Relaxed structures: NbPd3

In NbPd3, one Pd atom in 27 (site 1 of 2) was replaced by Ag, Pt or Au. All runs used one cell of 36 atoms, in which the atoms and the lattice relaxed.

NbPd3 (I4/mmm), relaxed in r2SCAN+D3(BJ)-ATM:
{"group": "I4/mmm", "cell": {"a": 3.89, "c": 8.005}, "sites": [["Nb", "2a", 0, 0, 0], ["Pd", "2b", 0, 0, 0.5], ["Pd", "4d", 0, 0.5, 0.25]]}

Ag substituting for Pd (site 1 of 2) in NbPd3 (I4/mmm), 1 in 27, relaxed in r2SCAN:
{"group": "I4/mmm", "cell": {"a": 11.734, "c": 8.014}, "sites": [["Ag", "2b", 0, 0, 0.5], ["Nb", "2a", 0, 0, 0], ["Nb", "8h", 0.1709, 0.1709, 0.5], ["Nb", "8i", 0, 0.3338, 0], ["Pd", "4d", 0, 0.5, 0.25], ["Pd", "8h", 0.1661, 0.1661, 0], ["Pd", "8j", 0, 0.3332, 0.5], ["Pd", "16k", 0.1665, 0.3335, 0.25], ["Pd", "16n", 0, 0.1669, 0.2507]]}

Ag substituting for Pd (site 1 of 2) in NbPd3 (I4/mmm), 1 in 27, relaxed in PBEsol:
{"group": "I4/mmm", "cell": {"a": 11.658, "c": 7.958}, "sites": [["Ag", "2b", 0, 0, 0.5], ["Nb", "2a", 0, 0, 0], ["Nb", "8h", 0.1706, 0.1706, 0.5], ["Nb", "8i", 0, 0.3337, 0], ["Pd", "4d", 0, 0.5, 0.25], ["Pd", "8h", 0.1662, 0.1662, 0], ["Pd", "8j", 0, 0.3332, 0.5], ["Pd", "16k", 0.1665, 0.3335, 0.25], ["Pd", "16n", 0, 0.1669, 0.2505]]}

Ag substituting for Pd (site 1 of 2) in NbPd3 (I4/mmm), 1 in 27, relaxed in r2SCAN+D3(BJ)-ATM:
{"group": "I4/mmm", "cell": {"a": 11.701, "c": 7.993}, "sites": [["Ag", "2b", 0, 0, 0.5], ["Nb", "2a", 0, 0, 0], ["Nb", "8h", 0.1708, 0.1708, 0.5], ["Nb", "8i", 0, 0.3337, 0], ["Pd", "4d", 0, 0.5, 0.25], ["Pd", "8h", 0.1661, 0.1661, 0], ["Pd", "8j", 0, 0.3332, 0.5], ["Pd", "16k", 0.1665, 0.3335, 0.25], ["Pd", "16n", 0, 0.1669, 0.2508]]}

Ag substituting for Pd (site 1 of 2) in NbPd3 (I4/mmm), 1 in 27, relaxed in HSE06:
{"group": "I4/mmm", "cell": {"a": 11.697, "c": 7.992}, "sites": [["Ag", "2b", 0, 0, 0.5], ["Nb", "2a", 0, 0, 0], ["Nb", "8h", 0.1713, 0.1713, 0.5], ["Nb", "8i", 0, 0.3339, 0], ["Pd", "4d", 0, 0.5, 0.25], ["Pd", "8h", 0.1662, 0.1662, 0], ["Pd", "8j", 0, 0.3332, 0.5], ["Pd", "16k", 0.1665, 0.3335, 0.25], ["Pd", "16n", 0, 0.1669, 0.2506]]}

Pt substituting for Pd (site 1 of 2) in NbPd3 (I4/mmm), 1 in 27, relaxed in r2SCAN:
{"group": "I4/mmm", "cell": {"a": 11.698, "c": 8.041}, "sites": [["Nb", "2a", 0, 0, 0], ["Nb", "8h", 0.1656, 0.1656, 0.5], ["Nb", "8i", 0, 0.3333, 0], ["Pd", "4d", 0, 0.5, 0.25], ["Pd", "8h", 0.1668, 0.1668, 0], ["Pd", "8j", 0, 0.3337, 0.5], ["Pd", "16k", 0.1667, 0.3333, 0.25], ["Pd", "16n", 0, 0.1672, 0.2486], ["Pt", "2b", 0, 0, 0.5]]}

Pt substituting for Pd (site 1 of 2) in NbPd3 (I4/mmm), 1 in 27, relaxed in PBEsol:
{"group": "I4/mmm", "cell": {"a": 11.628, "c": 7.979}, "sites": [["Nb", "2a", 0, 0, 0], ["Nb", "8h", 0.1659, 0.1659, 0.5], ["Nb", "8i", 0, 0.3334, 0], ["Pd", "4d", 0, 0.5, 0.25], ["Pd", "8h", 0.1667, 0.1667, 0], ["Pd", "8j", 0, 0.3337, 0.5], ["Pd", "16k", 0.1667, 0.3333, 0.25], ["Pd", "16n", 0, 0.1671, 0.2489], ["Pt", "2b", 0, 0, 0.5]]}

Pt substituting for Pd (site 1 of 2) in NbPd3 (I4/mmm), 1 in 27, relaxed in r2SCAN+D3(BJ)-ATM:
{"group": "I4/mmm", "cell": {"a": 11.666, "c": 8.02}, "sites": [["Nb", "2a", 0, 0, 0], ["Nb", "8h", 0.1657, 0.1657, 0.5], ["Nb", "8i", 0, 0.3333, 0], ["Pd", "4d", 0, 0.5, 0.25], ["Pd", "8h", 0.1668, 0.1668, 0], ["Pd", "8j", 0, 0.3337, 0.5], ["Pd", "16k", 0.1667, 0.3333, 0.25], ["Pd", "16n", 0, 0.1672, 0.2486], ["Pt", "2b", 0, 0, 0.5]]}

Pt substituting for Pd (site 1 of 2) in NbPd3 (I4/mmm), 1 in 27, relaxed in HSE06:
{"group": "I4/mmm", "cell": {"a": 11.657, "c": 8.021}, "sites": [["Nb", "2a", 0, 0, 0], ["Nb", "8h", 0.1655, 0.1655, 0.5], ["Nb", "8i", 0, 0.3333, 0], ["Pd", "4d", 0, 0.5, 0.25], ["Pd", "8h", 0.1667, 0.1667, 0], ["Pd", "8j", 0, 0.3338, 0.5], ["Pd", "16k", 0.1668, 0.3332, 0.25], ["Pd", "16n", 0, 0.1671, 0.2487], ["Pt", "2b", 0, 0, 0.5]]}

Au substituting for Pd (site 1 of 2) in NbPd3 (I4/mmm), 1 in 27, relaxed in r2SCAN:
{"group": "I4/mmm", "cell": {"a": 11.725, "c": 8.032}, "sites": [["Au", "2b", 0, 0, 0.5], ["Nb", "2a", 0, 0, 0], ["Nb", "8h", 0.1698, 0.1698, 0.5], ["Nb", "8i", 0, 0.3336, 0], ["Pd", "4d", 0, 0.5, 0.25], ["Pd", "8h", 0.1663, 0.1663, 0], ["Pd", "8j", 0, 0.3334, 0.5], ["Pd", "16k", 0.1666, 0.3334, 0.25], ["Pd", "16n", 0, 0.1676, 0.2491]]}

Au substituting for Pd (site 1 of 2) in NbPd3 (I4/mmm), 1 in 27, relaxed in PBEsol:
{"group": "I4/mmm", "cell": {"a": 11.652, "c": 7.973}, "sites": [["Au", "2b", 0, 0, 0.5], ["Nb", "2a", 0, 0, 0], ["Nb", "8h", 0.1697, 0.1697, 0.5], ["Nb", "8i", 0, 0.3336, 0], ["Pd", "4d", 0, 0.5, 0.25], ["Pd", "8h", 0.1663, 0.1663, 0], ["Pd", "8j", 0, 0.3334, 0.5], ["Pd", "16k", 0.1666, 0.3334, 0.25], ["Pd", "16n", 0, 0.1675, 0.2492]]}

Au substituting for Pd (site 1 of 2) in NbPd3 (I4/mmm), 1 in 27, relaxed in r2SCAN+D3(BJ)-ATM:
{"group": "I4/mmm", "cell": {"a": 11.693, "c": 8.01}, "sites": [["Au", "2b", 0, 0, 0.5], ["Nb", "2a", 0, 0, 0], ["Nb", "8h", 0.1698, 0.1698, 0.5], ["Nb", "8i", 0, 0.3336, 0], ["Pd", "4d", 0, 0.5, 0.25], ["Pd", "8h", 0.1663, 0.1663, 0], ["Pd", "8j", 0, 0.3334, 0.5], ["Pd", "16k", 0.1666, 0.3334, 0.25], ["Pd", "16n", 0, 0.1675, 0.2492]]}

Au substituting for Pd (site 1 of 2) in NbPd3 (I4/mmm), 1 in 27, relaxed in HSE06:
{"group": "I4/mmm", "cell": {"a": 11.688, "c": 8.008}, "sites": [["Au", "2b", 0, 0, 0.5], ["Nb", "2a", 0, 0, 0], ["Nb", "8h", 0.1701, 0.1701, 0.5], ["Nb", "8i", 0, 0.3337, 0], ["Pd", "4d", 0, 0.5, 0.25], ["Pd", "8h", 0.1664, 0.1664, 0], ["Pd", "8j", 0, 0.3335, 0.5], ["Pd", "16k", 0.1665, 0.3335, 0.25], ["Pd", "16n", 0, 0.1675, 0.2492]]}
